Crystal record: Li2PbF6 (P321)

Li2PbF6 was modelled from Li2GeF6 (P321) by replacing Ge by Pb.

Method
We optimised the atoms and lattice with plane-wave r2SCAN in our DFT code, keeping the symmetry. We then ran G0W0@r2SCAN (VASP) on the result. For comparison we relaxed it with PBEsol (our DFT code).

Computing times, on virtual CPUs of a shared Intel Xeon server
Method | k-points | One run
r2SCAN (our DFT code) | 3×3×4 | 1.8 min on 4 CPUs
PBEsol (our DFT code) | 3×3×4 | 4.5 min on 1 CPU
SCAN (VASP) | 3×3×4 | not given
mTASK (VASP) | 3×3×4 | not given
HISS (our DFT code) | 3×3×4 | 7.8 min on 6 CPUs
HSE06 (our DFT code) | 3×3×4 | 6.2 min on 6 CPUs
G0W0@r2SCAN (VASP) | 2×2×3 | not given
One run is the wall time to compute the 27-atom cell from scratch, at fixed geometry with those k-points, plus any analysis of its bands, orbitals and charges, which differs between methods. Semilocal runs correct the energies, forces and stresses of HISS (our DFT code) and HSE06 (our DFT code) for a coarse k-mesh, and a single run's time leaves them out.

The G0W0@r2SCAN gap is rough, as its basis and k-mesh aren't fully converged. Spin-orbit coupling is left out of the properties listed below, though the crystal holds Pb.

Structure
data_Li2PbF6
_symmetry_space_group_name_H-M 'P321'
_symmetry_Int_Tables_number 150
_cell_length_a 8.895
_cell_length_b 8.895
_cell_length_c 4.655
_cell_angle_alpha 90
_cell_angle_beta 90
_cell_angle_gamma 120
loop_
_atom_site_label
_atom_site_fract_x
_atom_site_fract_y
_atom_site_fract_z
Li1 0 0.6987 0
Li2 0 0.3635 0.5
F1 0.2258 0.1041 0.2583
F2 0.2162 0.4396 0.2376
F3 0.5689 0.1073 0.2444
Pb1 0.6667 0.3333 0.0029
Pb2 0 0 0.5

Li has 6 F at 1.95 to 2.18 Å; Pb has 6 F at 2.07 to 2.08 Å.

Properties
Property | Method and value
Band gap (eV) | r2SCAN gives 4.14, G0W0@r2SCAN gives 6.78, PBEsol gives 3.41
Formation energy (eV/atom) | r2SCAN gives −2.597, PBEsol gives −2.393
Volume per atom (Å³) | r2SCAN gives 11.81, PBEsol gives 12.08
Mean static permittivity | r2SCAN gives 7.7, PBEsol gives 8.5
Bulk modulus (GPa) | PBEsol gives 38
Harmonic-mean electron mass (m_e) | r2SCAN gives 0.960, PBEsol gives 0.931

In r2SCAN the gap is nearly direct; the valence edge is mainly F p; the conduction edge is mainly F p and Pb s.

Stability
At 0 K, r2SCAN finds no imaginary vibration at the zone centre.